Computed properties of Zr2NiSi (Pmma)

Zr2NiSi was derived from ZrSi (Cmcm) by making a 1 + 1 superlattice of Si and Ni (100) planes.

How was it computed?
r2SCAN: meta-GGA DFT (VASP), gave the structure
HSE06: hybrid DFT (VASP), at the r2SCAN geometry
PBEsol: plane-wave DFT (VASP), relaxed for itself
PET-OMat-S: machine-learned potential, relaxed for itself

Computing times, on virtual CPUs of a shared Intel Xeon server
Method | k-points | One run
r2SCAN (VASP) | 10×10×4 | not given
r2SCAN (GPAW) | 10×10×4 | 5.8 min on 8 CPUs
PBEsol (VASP) | 10×10×4 | not given
mTASK (VASP) | 10×10×4 | not given
TPSS (VASP) | 10×10×4 | not given
HSE06 (VASP) | 10×10×4 | not given
PET-OMat-S | n/a | under 1 s on 1 CPU
PBEsol+DMFT (w2dynamics) | 10×10×4 | not given
One run is the wall time to compute the 8-atom cell from scratch, at fixed geometry with those k-points, plus any analysis of its bands, orbitals and charges, which differs between methods. HSE06 (VASP) takes its exact exchange from every second k-point along each axis. DMFT's k-points and times are for primitive cells, which can have fewer atoms, and one run covers its bands and all the iterations of its loop.

The properties listed below are for a state with no moment on Ni. HSE06 tends to make a metal's bands too wide and its moments too large, so a GGA is often nearer to measurement. The density of states is a broadened average over interpolated bands, and can be 20% or more from the value at the Fermi level itself.

Where are the atoms?
{"space_group": "Pmma (No. 51)", "abc_angstrom": [3.772, 3.663, 9.984], "angles": [90, 90, 90], "sites": [["Ni", "2e", 0.25, 0, 0.5726], ["Si", "2f", 0.25, 0.5, 0.0788], ["Zr", "2e", 0.75, 0, 0.1476], ["Zr", "2f", 0.25, 0.5, 0.3581]]}

What does the calculation predict?
Formation energy (eV/atom): r2SCAN gives −0.649, PBEsol gives −0.680, PET-OMat-S gives −0.640
Volume per atom (Å³): r2SCAN gives 17.24, PBEsol gives 16.86, PET-OMat-S gives 17.36
Bulk modulus (GPa): PET-OMat-S gives 130
Density of states within 0.4 eV of E_F (states/eV per atom): r2SCAN gives 0.77, HSE06 gives 0.57, PBEsol gives 0.82

It has no band gap in r2SCAN, and the states at the Fermi level are mainly Zr d and Ni d. It has none in HSE06 either. Dynamical mean-field theory (PBEsol+DMFT in w2dynamics; U = 8.5 eV and J = 0.93 eV on Ni d) describes the paramagnet at 600 K. Such results depend on U and J. The paramagnet is a Fermi liquid. It has a mass enhancement of 1.1 and no large unscreened d moment.

What is known of its stability?
At 0 K, PET-OMat-S finds no imaginary vibration in a supercell of 32 atoms.